Relaxed structures: Zr5Si3

In Zr5Si3, one Si atom in 18 was replaced by Al, Ge or Sb. All runs used one cell of 48 atoms, in which the atoms and the lattice relaxed.

Zr5Si3 (P-31m), relaxed in r2SCAN:
{"group": "P-31m", "cell": {"a": 8.0, "c": 5.566}, "sites": [["Si", "6k", 0, 0.3886, 0.7499], ["Zr", "2c", "1/3", "2/3", 0], ["Zr", "2d", "1/3", "2/3", 0.5], ["Zr", "6k", 0, 0.2547, 0.2501]]}

Zr5Si3 (P-31m), relaxed in PBEsol:
{"group": "P-31m", "cell": {"a": 7.935, "c": 5.506}, "sites": [["Si", "6k", 0, 0.3897, 0.7499], ["Zr", "2c", "1/3", "2/3", 0], ["Zr", "2d", "1/3", "2/3", 0.5], ["Zr", "6k", 0, 0.2536, 0.25]]}

Zr5Si3 (P-31m), relaxed in HSEsol:
{"group": "P-31m", "cell": {"a": 7.926, "c": 5.505}, "sites": [["Si", "6k", 0, 0.3895, 0.7499], ["Zr", "2c", "1/3", "2/3", 0], ["Zr", "2d", "1/3", "2/3", 0.5], ["Zr", "6k", 0, 0.2542, 0.2501]]}

Zr5Si3 (P-31m), relaxed in HSE06:
{"group": "P-31m", "cell": {"a": 7.97, "c": 5.548}, "sites": [["Si", "6k", 0, 0.3892, 0.7499], ["Zr", "2c", "1/3", "2/3", 0], ["Zr", "2d", "1/3", "2/3", 0.5], ["Zr", "6k", 0, 0.2546, 0.2501]]}

Al substituting for Si in Zr5Si3 (P-31m), 1 in 18, relaxed in r2SCAN:
48
Lattice="8.0066 0 5.5767 -4.0035 6.9415 5.5771 -4.0035 -6.9415 5.5771" pbc="T T T"
Zr 1.964 0 1.392
Si 3.133 0 4.114
Zr -2.982 -5.173 4.175
Si -1.557 -2.692 4.169
Zr 1.021 -1.766 4.187
Zr -2.037 0 4.178
Zr 5.996 0 4.219
Zr 1.021 1.766 4.187
Si -1.557 2.692 4.169
Zr -2.982 5.173 4.175
Zr -0.016 -4.588 5.571
Zr -3.998 -2.312 5.576
Zr 4.003 -2.307 5.579
Zr -3.998 2.312 5.576
Zr 4.003 2.307 5.579
Zr -0.016 4.588 5.571
Si -2.454 -4.238 6.977
Si 1.556 -2.689 6.967
Zr -1.019 -1.761 6.971
Si -3.107 0 6.957
Zr 2.043 0 6.965
Si 4.9 0 6.987
Zr -1.019 1.761 6.971
Si 1.556 2.689 6.967
Si -2.454 4.238 6.977
Zr -0.01 -4.587 8.374
Zr -4.002 -2.305 8.365
Zr 4 -2.316 8.363
Zr -4.002 2.305 8.365
Zr 4 2.316 8.363
Zr -0.01 4.587 8.374
Zr -2.019 0 9.728
Si 2.45 -4.246 9.765
Si -1.558 -2.689 9.768
Zr 1.024 -1.765 9.76
Si -4.878 0 9.825
Si 3.114 0 9.758
Zr 1.024 1.765 9.76
Si -1.558 2.689 9.768
Si 2.45 4.246 9.765
Zr 2.982 -5.166 12.547
Si 1.562 -2.695 12.548
Si 1.562 2.695 12.548
Zr 2.982 5.166 12.547
Zr -1.001 -1.778 12.552
Al -3.16 0 12.552
Zr 2.047 0 12.557
Zr -1.001 1.778 12.552

Al substituting for Si in Zr5Si3 (P-31m), 1 in 18, relaxed in PBEsol:
48
Lattice="7.9426 0 5.5154 -3.9715 6.8868 5.5157 -3.9715 -6.8868 5.5157" pbc="T T T"
Zr 1.935 0 1.376
Zr -2.962 -5.139 4.13
Si -1.549 -2.678 4.122
Zr 1.009 -1.744 4.14
Zr -2.011 0 4.133
Si 3.116 0 4.073
Zr 1.009 1.744 4.14
Si -1.549 2.678 4.122
Zr -2.962 5.139 4.13
Zr 5.958 0 4.176
Zr -0.017 -4.552 5.51
Zr -3.967 -2.294 5.515
Zr 3.972 -2.289 5.516
Zr -3.967 2.294 5.515
Zr 3.972 2.289 5.516
Zr -0.017 4.552 5.51
Si -2.431 -4.198 6.9
Si 1.548 -2.677 6.89
Zr -1.007 -1.74 6.894
Si -3.092 0 6.879
Zr 2.017 0 6.888
Si 4.852 0 6.91
Zr -1.007 1.74 6.894
Si 1.548 2.677 6.89
Si -2.431 4.198 6.9
Zr -0.011 -4.55 8.281
Zr -3.969 -2.286 8.274
Zr 3.968 -2.298 8.271
Zr -3.969 2.286 8.274
Zr 3.968 2.298 8.271
Zr -0.011 4.55 8.281
Zr -1.993 0 9.617
Si 2.426 -4.205 9.656
Si -1.55 -2.675 9.663
Zr 1.011 -1.743 9.653
Si -4.832 0 9.713
Si 3.099 0 9.651
Zr 1.011 1.743 9.653
Si -1.55 2.675 9.663
Si 2.426 4.205 9.656
Zr 2.962 -5.134 12.409
Si 1.555 -2.682 12.41
Zr -0.987 -1.76 12.413
Al -3.14 0 12.414
Zr 2.022 0 12.419
Zr -0.987 1.76 12.413
Si 1.555 2.682 12.41
Zr 2.962 5.134 12.409

Al substituting for Si in Zr5Si3 (P-31m), 1 in 18, relaxed in HSEsol:
48
Lattice="7.9359 0 5.5163 -3.9681 6.8772 5.5165 -3.9681 -6.8772 5.5165" pbc="T T T"
Zr 1.949 0 1.378
Zr -2.96 -5.131 4.129
Si -1.547 -2.674 4.122
Zr 1.008 -1.745 4.141
Zr -2.014 0 4.132
Si 3.11 0 4.079
Zr 1.008 1.745 4.141
Si -1.547 2.674 4.122
Zr -2.96 5.131 4.129
Zr 5.945 0 4.173
Zr -0.016 -4.546 5.509
Zr -3.962 -2.292 5.515
Zr 3.966 -2.287 5.52
Zr -3.962 2.292 5.515
Zr 3.966 2.287 5.52
Zr -0.016 4.546 5.509
Si -2.428 -4.194 6.901
Si 1.545 -2.673 6.893
Zr -1.007 -1.741 6.895
Si -3.086 0 6.879
Zr 2.016 0 6.893
Si 4.848 0 6.913
Zr -1.007 1.741 6.895
Si 1.545 2.673 6.893
Si -2.428 4.194 6.901
Zr -0.011 -4.547 8.284
Zr -3.966 -2.284 8.273
Zr 3.964 -2.296 8.273
Zr -3.966 2.284 8.273
Zr 3.964 2.296 8.273
Zr -0.011 4.547 8.284
Zr -1.996 0 9.619
Si 2.423 -4.201 9.659
Si -1.548 -2.671 9.662
Zr 1.012 -1.744 9.654
Si -4.829 0 9.711
Si 3.095 0 9.652
Zr 1.012 1.744 9.654
Si -1.548 2.671 9.662
Si 2.423 4.201 9.659
Zr 2.959 -5.125 12.411
Si 1.553 -2.677 12.412
Zr -0.987 -1.755 12.417
Al -3.132 0 12.414
Zr 2.025 0 12.421
Zr -0.987 1.755 12.417
Si 1.553 2.677 12.412
Zr 2.959 5.125 12.411

Al substituting for Si in Zr5Si3 (P-31m), 1 in 18, relaxed in HSE06:
48
Lattice="7.9798 0 5.5595 -3.9901 6.9157 5.5598 -3.9901 -6.9157 5.5598" pbc="T T T"
Zr 1.964 0 1.389
Si 3.125 0 4.109
Zr -2.974 -5.156 4.161
Si -1.554 -2.687 4.155
Zr 1.016 -1.758 4.174
Zr -2.029 0 4.164
Zr 5.975 0 4.206
Zr 1.016 1.758 4.174
Si -1.554 2.687 4.155
Zr -2.974 5.156 4.161
Zr -0.017 -4.572 5.552
Zr -3.985 -2.304 5.559
Zr 3.988 -2.3 5.563
Zr -3.985 2.304 5.559
Zr 3.988 2.3 5.563
Zr -0.017 4.572 5.552
Si 1.552 -2.685 6.946
Zr -1.014 -1.754 6.949
Si -3.1 0 6.935
Zr 2.032 0 6.947
Zr -1.014 1.754 6.949
Si 1.552 2.685 6.946
Si -2.443 -4.22 6.955
Si 4.878 0 6.966
Si -2.443 4.22 6.955
Zr -0.011 -4.572 8.348
Zr -3.988 -2.297 8.337
Zr 3.986 -2.308 8.338
Zr -3.988 2.297 8.337
Zr 3.986 2.308 8.338
Zr -0.011 4.572 8.348
Si 2.438 -4.227 9.735
Si -1.555 -2.684 9.737
Zr 1.019 -1.757 9.729
Zr -2.011 0 9.695
Si 3.109 0 9.728
Zr 1.019 1.757 9.729
Si -1.555 2.684 9.737
Si 2.438 4.227 9.735
Si -4.858 0 9.788
Zr 2.973 -5.15 12.509
Si 1.56 -2.69 12.509
Zr -0.995 -1.769 12.514
Al -3.146 0 12.512
Zr 2.039 0 12.517
Zr -0.995 1.769 12.514
Si 1.56 2.69 12.509
Zr 2.973 5.15 12.509

Ge substituting for Si in Zr5Si3 (P-31m), 1 in 18, relaxed in r2SCAN:
48
Lattice="8.0006 0 5.5701 -4.0004 6.9336 5.5702 -4.0004 -6.9336 5.5702" pbc="T T T"
Zr -2.98 -5.165 4.176
Si -1.555 -2.693 4.174
Zr 1.019 -1.767 4.176
Zr -2.038 0 4.177
Si 3.108 0 4.182
Zr 5.969 0 4.201
Zr 1.019 1.767 4.176
Si -1.555 2.693 4.174
Zr -2.98 5.165 4.176
Zr -0.006 -4.611 5.566
Zr -4.001 -2.311 5.57
Zr 4.003 -2.31 5.571
Zr -4.001 2.311 5.57
Zr 4.003 2.31 5.571
Zr -0.006 4.611 5.566
Si -2.447 -4.239 6.963
Si 1.554 -2.694 6.962
Zr -1.019 -1.764 6.963
Si -3.111 0 6.959
Zr 2.037 0 6.964
Si 4.892 0 6.967
Zr -1.019 1.764 6.963
Si 1.554 2.694 6.962
Si -2.447 4.239 6.963
Zr -0.006 -4.611 8.36
Zr -3.998 -2.311 8.355
Zr 4 -2.31 8.355
Zr -3.998 2.311 8.355
Zr 4 2.31 8.355
Zr -0.006 4.611 8.36
Si 2.445 -4.24 9.745
Zr 1.019 -1.766 9.749
Si -4.893 0 9.74
Zr -2.033 0 9.724
Si 3.109 0 9.749
Zr 1.019 1.766 9.749
Si 2.445 4.24 9.745
Si -1.556 -2.692 9.752
Si -1.556 2.692 9.752
Zr 2.982 -5.167 12.533
Si 1.559 -2.697 12.535
Zr -1.008 -1.784 12.534
Zr -5.984 0 12.533
Ge -3.106 0 12.534
Zr 2.035 0 12.533
Zr -1.008 1.784 12.534
Si 1.559 2.697 12.535
Zr 2.982 5.167 12.533

Ge substituting for Si in Zr5Si3 (P-31m), 1 in 18, relaxed in PBEsol:
48
Lattice="7.9363 0 5.5089 -3.9682 6.878 5.5089 -3.9682 -6.878 5.5089" pbc="T T T"
Zr -2.96 -5.131 4.13
Si -1.547 -2.678 4.128
Zr 1.007 -1.746 4.131
Zr -2.013 0 4.131
Si 3.091 0 4.137
Zr 1.007 1.746 4.131
Si -1.547 2.678 4.128
Zr -2.96 5.131 4.13
Zr 5.929 0 4.154
Zr -0.006 -4.575 5.504
Zr -3.968 -2.293 5.508
Zr 3.97 -2.292 5.51
Zr -3.968 2.293 5.508
Zr 3.97 2.292 5.51
Zr -0.006 4.575 5.504
Si -2.423 -4.198 6.886
Si 1.545 -2.68 6.886
Zr -1.007 -1.743 6.886
Si -3.094 0 6.881
Zr 2.012 0 6.888
Si 4.845 0 6.891
Zr -1.007 1.743 6.886
Si 1.545 2.68 6.886
Si -2.423 4.198 6.886
Zr -0.006 -4.575 8.268
Zr -3.966 -2.292 8.262
Zr 3.968 -2.292 8.264
Zr -3.966 2.292 8.262
Zr 3.968 2.292 8.264
Zr -0.006 4.575 8.268
Si 2.421 -4.199 9.639
Si -1.547 -2.678 9.645
Zr 1.007 -1.745 9.642
Si -4.845 0 9.634
Zr -2.008 0 9.619
Si 3.092 0 9.641
Zr 1.007 1.745 9.642
Si -1.547 2.678 9.645
Si 2.421 4.199 9.639
Zr 2.962 -5.132 12.395
Si 1.551 -2.682 12.397
Zr -0.996 -1.761 12.396
Zr -5.943 0 12.395
Ge -3.09 0 12.396
Zr 2.011 0 12.395
Zr -0.996 1.761 12.396
Si 1.551 2.682 12.397
Zr 2.962 5.132 12.395

Ge substituting for Si in Zr5Si3 (P-31m), 1 in 18, relaxed in HSEsol:
48
Lattice="7.9269 0 5.5082 -3.9635 6.8691 5.5083 -3.9635 -6.8691 5.5083" pbc="T T T"
Zr -2.955 -5.121 4.13
Si -1.544 -2.674 4.128
Zr 1.008 -1.747 4.13
Zr -2.015 0 4.13
Si 3.086 0 4.136
Zr 1.008 1.747 4.13
Si -1.544 2.674 4.128
Zr -2.955 5.121 4.13
Zr 5.918 0 4.15
Zr -0.005 -4.569 5.504
Zr -3.964 -2.29 5.508
Zr 3.966 -2.289 5.509
Zr -3.964 2.29 5.508
Zr 3.966 2.289 5.509
Zr -0.005 4.569 5.504
Si -2.421 -4.194 6.885
Si 1.543 -2.675 6.885
Zr -1.008 -1.745 6.885
Si -3.089 0 6.882
Zr 2.014 0 6.887
Si 4.84 0 6.889
Zr -1.008 1.745 6.885
Si 1.543 2.675 6.885
Si -2.421 4.194 6.885
Zr -0.005 -4.569 8.267
Zr -3.962 -2.289 8.262
Zr 3.963 -2.289 8.262
Zr -3.962 2.289 8.262
Zr 3.963 2.289 8.262
Zr -0.005 4.569 8.267
Si 2.419 -4.194 9.637
Si -1.545 -2.673 9.644
Zr 1.008 -1.746 9.64
Si -4.841 0 9.633
Zr -2.011 0 9.619
Si 3.087 0 9.64
Zr 1.008 1.746 9.64
Si -1.545 2.673 9.644
Si 2.419 4.194 9.637
Zr 2.957 -5.123 12.394
Si 1.548 -2.677 12.396
Zr -0.997 -1.762 12.395
Zr -5.931 0 12.394
Ge -3.086 0 12.394
Zr 2.013 0 12.394
Zr -0.997 1.762 12.395
Si 1.548 2.677 12.396
Zr 2.957 5.123 12.394

Ge substituting for Si in Zr5Si3 (P-31m), 1 in 18, relaxed in HSE06:
48
Lattice="7.9721 0 5.5508 -3.9861 6.9086 5.5509 -3.9861 -6.9086 5.5509" pbc="T T T"
Zr -2.97 -5.147 4.161
Si -1.552 -2.687 4.159
Zr 1.015 -1.76 4.162
Zr -2.03 0 4.162
Si 3.101 0 4.167
Zr 5.948 0 4.185
Zr 1.015 1.76 4.162
Si -1.552 2.687 4.159
Zr -2.97 5.147 4.161
Zr -0.006 -4.594 5.546
Zr -0.006 4.594 5.546
Zr -3.986 -2.303 5.55
Zr 3.988 -2.302 5.552
Zr -3.986 2.303 5.55
Zr 3.988 2.302 5.552
Si -2.436 -4.22 6.938
Si 1.551 -2.688 6.939
Zr -1.015 -1.757 6.938
Si -3.103 0 6.934
Zr 2.029 0 6.94
Si 4.871 0 6.943
Zr -1.015 1.757 6.938
Si 1.551 2.688 6.939
Si -2.436 4.22 6.938
Zr -0.006 -4.594 8.331
Zr -3.984 -2.302 8.325
Zr 3.986 -2.302 8.326
Zr -3.984 2.302 8.325
Zr 3.986 2.302 8.326
Zr -0.006 4.594 8.331
Si 2.434 -4.221 9.712
Si -1.553 -2.686 9.718
Zr 1.015 -1.759 9.715
Si -4.871 0 9.708
Zr -2.025 0 9.691
Si 3.102 0 9.715
Zr 1.015 1.759 9.715
Si -1.553 2.686 9.718
Si 2.434 4.221 9.712
Zr 2.972 -5.149 12.49
Si 1.556 -2.69 12.491
Zr -1.004 -1.776 12.491
Zr -5.964 0 12.49
Ge -3.101 0 12.49
Zr 2.028 0 12.49
Zr -1.004 1.776 12.491
Si 1.556 2.69 12.491
Zr 2.972 5.149 12.49

Sb substituting for Si in Zr5Si3 (P-31m), 1 in 18, relaxed in r2SCAN:
48
Lattice="8.0128 0 5.5784 -4.0063 6.9659 5.5783 -4.0063 -6.9659 5.5783" pbc="T T T"
Zr 1.935 0 1.389
Zr -2.978 -5.175 4.18
Si -1.558 -2.694 4.168
Zr 1.024 -1.778 4.183
Zr -2.041 0 4.177
Si 3.114 0 4.182
Zr 1.024 1.778 4.183
Si -1.558 2.694 4.168
Zr -2.978 5.175 4.18
Zr 5.999 0 4.261
Zr -0.026 -4.585 5.561
Zr -4.005 -2.318 5.576
Zr 4.015 -2.315 5.582
Zr -4.005 2.318 5.576
Zr 4.015 2.315 5.582
Zr -0.026 4.585 5.561
Si -2.46 -4.25 6.974
Si 1.555 -2.689 6.972
Zr -1.023 -1.767 6.97
Si -3.118 0 6.958
Zr 2.047 0 6.973
Si 4.907 0 6.984
Zr -1.023 1.767 6.97
Si 1.555 2.689 6.972
Si -2.46 4.25 6.974
Zr -0.023 -4.585 8.386
Zr -4.003 -2.317 8.366
Zr 4.01 -2.314 8.367
Zr -4.003 2.317 8.366
Zr 4.01 2.314 8.367
Zr -0.023 4.585 8.386
Zr -2.026 0 9.691
Si 2.454 -4.255 9.762
Si -1.56 -2.698 9.777
Zr 1.025 -1.778 9.767
Si -4.906 0 9.758
Si 3.111 0 9.769
Zr 1.025 1.778 9.767
Si -1.56 2.698 9.777
Si 2.454 4.255 9.762
Zr 2.983 -5.184 12.548
Zr 2.983 5.184 12.548
Si 1.579 -2.714 12.552
Zr -0.969 -1.859 12.556
Sb -3.12 0 12.553
Zr 2.034 0 12.556
Zr -0.969 1.859 12.556
Si 1.579 2.714 12.552

Sb substituting for Si in Zr5Si3 (P-31m), 1 in 18, relaxed in PBEsol:
48
Lattice="7.9477 0 5.5173 -3.9736 6.9089 5.5169 -3.9736 -6.9089 5.5169" pbc="T T T"
Zr 1.913 0 1.374
Zr -2.957 -5.14 4.135
Si -1.55 -2.679 4.121
Zr 1.012 -1.757 4.137
Zr -2.014 0 4.13
Si 3.098 0 4.137
Zr 1.012 1.757 4.137
Si -1.55 2.679 4.121
Zr -2.957 5.14 4.135
Zr 5.959 0 4.212
Zr -0.026 -4.548 5.499
Zr -3.972 -2.299 5.514
Zr 3.982 -2.296 5.522
Zr -3.972 2.299 5.514
Zr 3.982 2.296 5.522
Zr -0.026 4.548 5.499
Si -2.435 -4.208 6.897
Si 1.546 -2.676 6.896
Zr -1.01 -1.747 6.893
Si -3.1 0 6.88
Zr 2.022 0 6.897
Si 4.859 0 6.909
Zr -1.01 1.747 6.893
Si 1.546 2.676 6.896
Si -2.435 4.208 6.897
Zr -0.022 -4.548 8.295
Zr -3.969 -2.297 8.273
Zr 3.976 -2.296 8.275
Zr -3.969 2.297 8.273
Zr 3.976 2.296 8.275
Zr -0.022 4.548 8.295
Zr -2 0 9.586
Si 2.429 -4.213 9.656
Si -1.552 -2.683 9.671
Zr 1.013 -1.757 9.66
Si -4.856 0 9.651
Si 3.094 0 9.661
Zr 1.013 1.757 9.66
Si -1.552 2.683 9.671
Si 2.429 4.213 9.656
Zr 2.964 -5.149 12.41
Si 1.57 -2.699 12.415
Zr -0.958 -1.831 12.419
Sb -3.104 0 12.415
Zr 2.009 0 12.418
Zr -0.958 1.831 12.419
Si 1.57 2.699 12.415
Zr 2.964 5.149 12.41

Sb substituting for Si in Zr5Si3 (P-31m), 1 in 18, relaxed in HSEsol:
48
Lattice="7.9378 0 5.5167 -3.9689 6.8991 5.5167 -3.9689 -6.8991 5.5167" pbc="T T T"
Zr 1.917 0 1.374
Zr -2.952 -5.13 4.135
Si -1.547 -2.675 4.123
Zr 1.012 -1.758 4.138
Zr -2.016 0 4.131
Si 3.091 0 4.137
Zr 1.012 1.758 4.138
Si -1.547 2.675 4.123
Zr -2.952 5.13 4.135
Zr 5.945 0 4.209
Zr -0.024 -4.545 5.5
Zr -3.968 -2.296 5.514
Zr 3.977 -2.293 5.52
Zr -3.968 2.296 5.514
Zr 3.977 2.293 5.52
Zr -0.024 4.545 5.5
Si -2.433 -4.203 6.896
Si 1.544 -2.672 6.895
Zr -1.011 -1.749 6.893
Si -3.094 0 6.881
Zr 2.023 0 6.894
Si 4.854 0 6.907
Zr -1.011 1.749 6.893
Si 1.544 2.672 6.895
Si -2.433 4.203 6.896
Zr -0.021 -4.544 8.293
Zr -3.966 -2.295 8.273
Zr 3.973 -2.293 8.275
Zr -3.966 2.295 8.273
Zr 3.973 2.293 8.275
Zr -0.021 4.544 8.293
Zr -2.003 0 9.591
Si 2.427 -4.208 9.654
Si -1.549 -2.68 9.669
Zr 1.013 -1.758 9.659
Si -4.852 0 9.651
Si 3.089 0 9.66
Zr 1.013 1.758 9.659
Si -1.549 2.68 9.669
Si 2.427 4.208 9.654
Zr 2.958 -5.138 12.409
Si 1.566 -2.694 12.413
Zr -0.961 -1.831 12.416
Sb -3.1 0 12.415
Zr 2.013 0 12.416
Zr -0.961 1.831 12.416
Si 1.566 2.694 12.413
Zr 2.958 5.138 12.409

Sb substituting for Si in Zr5Si3 (P-31m), 1 in 18, relaxed in HSE06:
48
Lattice="7.9835 0 5.5595 -3.9917 6.9387 5.5595 -3.9917 -6.9387 5.5595" pbc="T T T"
Zr 1.929 0 1.385
Zr -2.967 -5.157 4.166
Si -1.555 -2.688 4.155
Zr 1.02 -1.77 4.171
Zr -2.032 0 4.162
Si 3.106 0 4.169
Zr 5.976 0 4.244
Zr 1.02 1.77 4.171
Si -1.555 2.688 4.155
Zr -2.967 5.157 4.166
Zr -0.024 -4.569 5.543
Zr -0.024 4.569 5.543
Zr -3.991 -2.309 5.557
Zr 4 -2.306 5.563
Zr -3.991 2.309 5.557
Zr 4 2.306 5.563
Si -2.448 -4.229 6.949
Si 1.552 -2.685 6.949
Zr -1.018 -1.761 6.947
Si -3.109 0 6.934
Zr 2.038 0 6.947
Zr -1.018 1.761 6.947
Si 1.552 2.685 6.949
Si -2.448 4.229 6.949
Si 4.885 0 6.96
Zr -3.989 -2.308 8.338
Zr 3.996 -2.306 8.339
Zr -3.989 2.308 8.338
Zr 3.996 2.306 8.339
Zr -0.022 -4.569 8.356
Zr -0.022 4.569 8.356
Si 2.442 -4.234 9.729
Si -1.557 -2.693 9.744
Zr 1.02 -1.771 9.734
Si -4.883 0 9.726
Zr -2.018 0 9.662
Si 3.104 0 9.735
Zr 1.02 1.771 9.734
Si -1.557 2.693 9.744
Si 2.442 4.234 9.729
Zr 2.973 -5.164 12.505
Si 1.574 -2.707 12.509
Zr -0.967 -1.846 12.513
Sb -3.116 0 12.511
Zr 2.028 0 12.514
Zr -0.967 1.846 12.513
Si 1.574 2.707 12.509
Zr 2.973 5.164 12.505
